Relaxed structures: Co8Cu

Films of Co8Cu with (001) faces were cut to different thicknesses. Each has the bulk's composition, and bare surfaces. The in-plane lattice was held at the bulk's, and all atoms relaxed.

The (001) surface of Co8Cu (I4/mmm), 3.5 Å film, spin-polarized, relaxed in r2SCAN:
18
Lattice="7.4363 0 0 0 7.4363 0 0 0 14.7462" pbc="T T F"
Cu 3.718 3.718 6.388
Co 3.718 1.224 6.531
Co 1.224 3.718 6.531
Co 6.212 3.718 6.531
Co 3.718 6.212 6.531
Co 1.233 1.233 6.578
Co 6.204 1.233 6.578
Co 1.233 6.204 6.578
Co 6.204 6.204 6.578
Co 2.494 0 8.215
Co 4.943 0 8.215
Co 0 2.494 8.215
Co 2.486 2.486 8.168
Co 4.951 2.486 8.168
Co 0 4.943 8.215
Co 2.486 4.951 8.168
Co 4.951 4.951 8.168
Cu 0 0 8.358

The (001) surface of Co8Cu (I4/mmm), 3.5 Å film, spin-polarized, relaxed in PBEsol:
18
Lattice="7.3546 0 0 0 7.3546 0 0 0 14.7462" pbc="T T F"
Cu 3.677 3.677 6.345
Co 1.207 1.207 6.623
Co 3.677 1.207 6.575
Co 6.147 1.207 6.623
Co 1.207 3.677 6.575
Co 6.148 3.677 6.575
Co 1.207 6.147 6.623
Co 3.677 6.148 6.575
Co 6.147 6.147 6.623
Co 2.47 2.47 8.123
Co 4.884 2.47 8.123
Co 2.47 4.884 8.123
Co 4.884 4.884 8.123
Co 2.471 0 8.171
Co 4.884 0 8.171
Co 0 2.471 8.171
Co 0 4.884 8.171
Cu 0 0 8.401

The (001) surface of Co8Cu (I4/mmm), 5.2 Å film, spin-polarized, relaxed in r2SCAN:
27
Lattice="7.4363 0 0 0 7.4363 0 0 0 16.4923" pbc="T T F"
Cu 3.718 3.718 6.422
Co 3.718 1.234 6.518
Co 1.234 3.718 6.518
Co 6.203 3.718 6.518
Co 3.718 6.203 6.518
Co 1.253 1.253 6.553
Co 6.183 1.253 6.553
Co 1.253 6.183 6.553
Co 6.183 6.183 6.553
Cu 0 0 8.246
Co 2.505 0 8.246
Co 4.932 0 8.246
Co 0 2.505 8.246
Co 2.501 2.501 8.246
Co 4.936 2.501 8.246
Co 0 4.932 8.246
Co 2.501 4.936 8.246
Co 4.936 4.936 8.246
Co 1.253 1.253 9.94
Co 6.183 1.253 9.94
Co 1.253 6.183 9.94
Co 6.183 6.183 9.94
Co 3.718 1.234 9.975
Co 1.234 3.718 9.975
Co 6.203 3.718 9.975
Co 3.718 6.203 9.975
Cu 3.718 3.718 10.07

The (001) surface of Co8Cu (I4/mmm), 5.2 Å film, spin-polarized, relaxed in PBEsol:
27
Lattice="7.3546 0 0 0 7.3546 0 0 0 16.4923" pbc="T T F"
Co 3.677 1.191 6.543
Co 1.252 1.252 6.535
Co 6.103 1.252 6.535
Co 1.191 3.677 6.543
Cu 3.677 3.677 6.474
Co 6.163 3.677 6.543
Co 1.252 6.103 6.535
Co 6.103 6.103 6.535
Co 3.677 6.163 6.543
Cu 0 0 8.246
Co 2.468 0 8.246
Co 4.887 0 8.246
Co 2.434 2.434 8.246
Co 4.921 2.434 8.246
Co 0 2.468 8.246
Co 0 4.887 8.246
Co 2.434 4.921 8.246
Co 4.921 4.921 8.246
Co 3.677 1.191 9.95
Co 1.191 3.677 9.95
Co 6.163 3.677 9.95
Co 3.677 6.163 9.95
Co 1.252 1.252 9.957
Co 6.103 1.252 9.957
Cu 3.677 3.677 10.019
Co 1.252 6.103 9.957
Co 6.103 6.103 9.957

The (001) surface of Co8Cu (I4/mmm), 7.0 Å film, spin-polarized, relaxed in r2SCAN:
36
Lattice="7.4363 0 0 0 7.4363 0 0 0 18.2385" pbc="T T F"
Cu 3.718 3.718 6.424
Co 1.243 1.243 6.525
Co 3.718 1.238 6.495
Co 6.193 1.243 6.525
Co 1.238 3.718 6.495
Co 6.198 3.718 6.495
Co 1.243 6.193 6.525
Co 3.718 6.198 6.495
Co 6.193 6.193 6.525
Co 2.505 0 8.216
Co 4.931 0 8.216
Co 0 2.505 8.216
Co 2.471 2.471 8.214
Co 4.965 2.471 8.214
Co 0 4.931 8.216
Co 2.471 4.965 8.214
Co 4.965 4.965 8.214
Cu 0 0 8.257
Co 1.247 1.247 10.025
Co 3.718 1.213 10.022
Co 6.189 1.247 10.025
Co 1.213 3.718 10.022
Cu 3.718 3.718 9.981
Co 6.223 3.718 10.022
Co 1.247 6.189 10.025
Co 3.718 6.223 10.022
Co 6.189 6.189 10.025
Co 2.48 0 11.744
Co 4.956 0 11.744
Co 0 2.48 11.744
Co 2.475 2.475 11.714
Co 4.961 2.475 11.714
Co 0 4.956 11.744
Co 2.475 4.961 11.714
Co 4.961 4.961 11.714
Cu 0 0 11.815

The (001) surface of Co8Cu (I4/mmm), 7.0 Å film, spin-polarized, relaxed in PBEsol:
36
Lattice="7.3546 0 0 0 7.3546 0 0 0 18.2385" pbc="T T F"
Cu 3.677 3.677 6.463
Co 1.24 1.24 6.555
Co 3.677 1.193 6.559
Co 6.114 1.24 6.555
Co 1.193 3.677 6.559
Co 6.162 3.677 6.559
Co 1.24 6.114 6.555
Co 6.114 6.114 6.555
Co 3.677 6.162 6.559
Co 2.471 0 8.226
Co 4.884 0 8.226
Co 2.435 2.435 8.216
Co 4.92 2.435 8.216
Co 0 2.471 8.226
Co 0 4.884 8.226
Co 2.435 4.92 8.216
Co 4.92 4.92 8.216
Cu 0 0 8.265
Co 1.243 1.243 10.022
Co 3.677 1.206 10.012
Co 6.112 1.243 10.022
Co 1.206 3.677 10.012
Cu 3.677 3.677 9.973
Co 6.148 3.677 10.012
Co 1.243 6.112 10.022
Co 3.677 6.148 10.012
Co 6.112 6.112 10.022
Co 2.484 0 11.68
Co 4.87 0 11.68
Co 2.437 2.437 11.684
Co 4.918 2.437 11.684
Co 0 2.484 11.68
Co 0 4.87 11.68
Co 2.437 4.918 11.684
Co 4.918 4.918 11.684
Cu 0 0 11.775
